Relaxed structures: Pd3Nb2Se8

Biaxial strain was applied to Pd3Nb2Se8 in the (001) plane. Positive strain is tensile. Indices refer to the conventional cell of the ordered crystal (Pbam). The atoms and the rest of the lattice relaxed, so that the only stress is the imposed one.

Pd3Nb2Se8 (Pbam), relaxed in r2SCAN (VASP):
{"group": "Pbam", "cell": {"a": 11.001, "b": 15.382, "c": 3.593}, "sites": [["Nb", "4h", 0.2013, 0.1219, 0.5], ["Pd", "2a", 0, 0, 0], ["Pd", "4g", 0.1379, 0.7216, 0], ["Se", "4g", 0.0328, 0.1572, 0], ["Se", "4g", 0.2233, 0.9985, 0], ["Se", "4h", 0.0654, 0.6235, 0.5], ["Se", "4h", 0.2361, 0.2864, 0.5]]}

Pd3Nb2Se8 (Pbam), -2% biaxial strain in the (001) plane, relaxed in r2SCAN (VASP):
{"group": "Pbam", "cell": {"a": 10.793, "b": 15.076, "c": 3.611}, "sites": [["Nb", "4h", 0.2103, 0.1178, 0.5], ["Pd", "2a", 0, 0, 0], ["Pd", "4g", 0.1255, 0.7174, 0], ["Se", "4g", 0.0422, 0.1583, 0], ["Se", "4g", 0.2278, 0.9921, 0], ["Se", "4h", 0.0523, 0.6177, 0.5], ["Se", "4h", 0.2484, 0.2848, 0.5]]}

Pd3Nb2Se8 (Pbam), -2% biaxial strain in the (001) plane, relaxed in PBEsol (Quantum ESPRESSO):
{"group": "Pbam", "cell": {"a": 10.557, "b": 14.785, "c": 3.567}, "sites": [["Nb", "4h", 0.2132, 0.1155, 0.5], ["Pd", "2a", 0, 0, 0], ["Pd", "4g", 0.1206, 0.7164, 0], ["Se", "4g", 0.045, 0.1598, 0], ["Se", "4g", 0.2315, 0.9876, 0], ["Se", "4h", 0.0444, 0.6149, 0.5], ["Se", "4h", 0.2498, 0.7857, 0.5]]}

Pd3Nb2Se8 (Pbam), -1% biaxial strain in the (001) plane, relaxed in r2SCAN (VASP):
{"group": "Pbam", "cell": {"a": 10.903, "b": 15.23, "c": 3.601}, "sites": [["Nb", "4h", 0.2057, 0.1199, 0.5], ["Pd", "2a", 0, 0, 0], ["Pd", "4g", 0.1318, 0.7195, 0], ["Se", "4g", 0.0374, 0.1578, 0], ["Se", "4g", 0.2254, 0.9953, 0], ["Se", "4h", 0.0591, 0.6205, 0.5], ["Se", "4h", 0.2421, 0.2856, 0.5]]}

Pd3Nb2Se8 (Pbam), -1% biaxial strain in the (001) plane, relaxed in PBEsol (Quantum ESPRESSO):
{"group": "Pbam", "cell": {"a": 10.665, "b": 14.936, "c": 3.555}, "sites": [["Nb", "4h", 0.2083, 0.1177, 0.5], ["Pd", "2a", 0, 0, 0], ["Pd", "4g", 0.1273, 0.7188, 0], ["Se", "4g", 0.0396, 0.1594, 0], ["Se", "4g", 0.2292, 0.991, 0], ["Se", "4h", 0.0516, 0.6179, 0.5], ["Se", "4h", 0.2434, 0.2867, 0.5]]}

Pd3Nb2Se8 (Pbam), +1% biaxial strain in the (001) plane, relaxed in r2SCAN (VASP):
{"group": "Pbam", "cell": {"a": 11.123, "b": 15.537, "c": 3.586}, "sites": [["Nb", "4h", 0.1952, 0.1246, 0.5], ["Pd", "2a", 0, 0, 0], ["Pd", "4g", 0.1465, 0.7246, 0], ["Se", "4g", 0.0267, 0.1566, 0], ["Se", "4g", 0.2206, 0.0025, 0], ["Se", "4h", 0.0739, 0.6277, 0.5], ["Se", "4h", 0.2276, 0.2879, 0.5]]}

Pd3Nb2Se8 (Pbam), +1% biaxial strain in the (001) plane, relaxed in PBEsol (Quantum ESPRESSO):
{"group": "Pbam", "cell": {"a": 10.88, "b": 15.238, "c": 3.54}, "sites": [["Nb", "4h", 0.1968, 0.123, 0.5], ["Pd", "2a", 0, 0, 0], ["Pd", "4g", 0.1433, 0.7249, 0], ["Se", "4g", 0.0274, 0.1583, 0], ["Se", "4g", 0.2245, 0.9991, 0], ["Se", "4h", 0.0679, 0.6261, 0.5], ["Se", "4h", 0.227, 0.2895, 0.5]]}

Pd3Nb2Se8 (Pbam), +2% biaxial strain in the (001) plane, relaxed in r2SCAN (VASP):
{"group": "Pbam", "cell": {"a": 11.234, "b": 15.691, "c": 3.581}, "sites": [["Nb", "4h", 0.1898, 0.1268, 0.5], ["Pd", "2a", 0, 0, 0], ["Pd", "4g", 0.1542, 0.7272, 0], ["Se", "4g", 0.0213, 0.1559, 0], ["Se", "4g", 0.2181, 0.0061, 0], ["Se", "4h", 0.0816, 0.6315, 0.5], ["Se", "4h", 0.2199, 0.2889, 0.5]]}

Pd3Nb2Se8 (Pbam), +2% biaxial strain in the (001) plane, relaxed in PBEsol (Quantum ESPRESSO):
{"group": "Pbam", "cell": {"a": 10.988, "b": 15.389, "c": 3.534}, "sites": [["Nb", "4h", 0.1906, 0.1258, 0.5], ["Pd", "2a", 0, 0, 0], ["Pd", "4g", 0.1519, 0.7282, 0], ["Se", "4g", 0.021, 0.1577, 0], ["Se", "4g", 0.222, 0.0034, 0], ["Se", "4h", 0.0763, 0.6307, 0.5], ["Se", "4h", 0.2182, 0.291, 0.5]]}

Pd3Nb2Se8 (Pbam), +2% biaxial strain in the (001) plane, other dimensions held, relaxed in r2SCAN (VASP):
{"group": "Pbam", "cell": {"a": 11.234, "b": 15.691, "c": 3.592}, "sites": [["Nb", "4h", 0.1899, 0.1268, 0.5], ["Pd", "2a", 0, 0, 0], ["Pd", "4g", 0.154, 0.7271, 0], ["Se", "4g", 0.0216, 0.1559, 0], ["Se", "4g", 0.2181, 0.0062, 0], ["Se", "4h", 0.0815, 0.6316, 0.5], ["Se", "4h", 0.2204, 0.2887, 0.5]]}

Pd3Nb2Se8 (Pbam), +2% biaxial strain in the (001) plane, other dimensions held, relaxed in PBEsol (Quantum ESPRESSO):
{"group": "Pbam", "cell": {"a": 10.988, "b": 15.389, "c": 3.547}, "sites": [["Nb", "4h", 0.1902, 0.1259, 0.5], ["Pd", "2a", 0, 0, 0], ["Pd", "4g", 0.1524, 0.7283, 0], ["Se", "4g", 0.0208, 0.1577, 0], ["Se", "4g", 0.2219, 0.0037, 0], ["Se", "4h", 0.0768, 0.6311, 0.5], ["Se", "4h", 0.2181, 0.2909, 0.5]]}
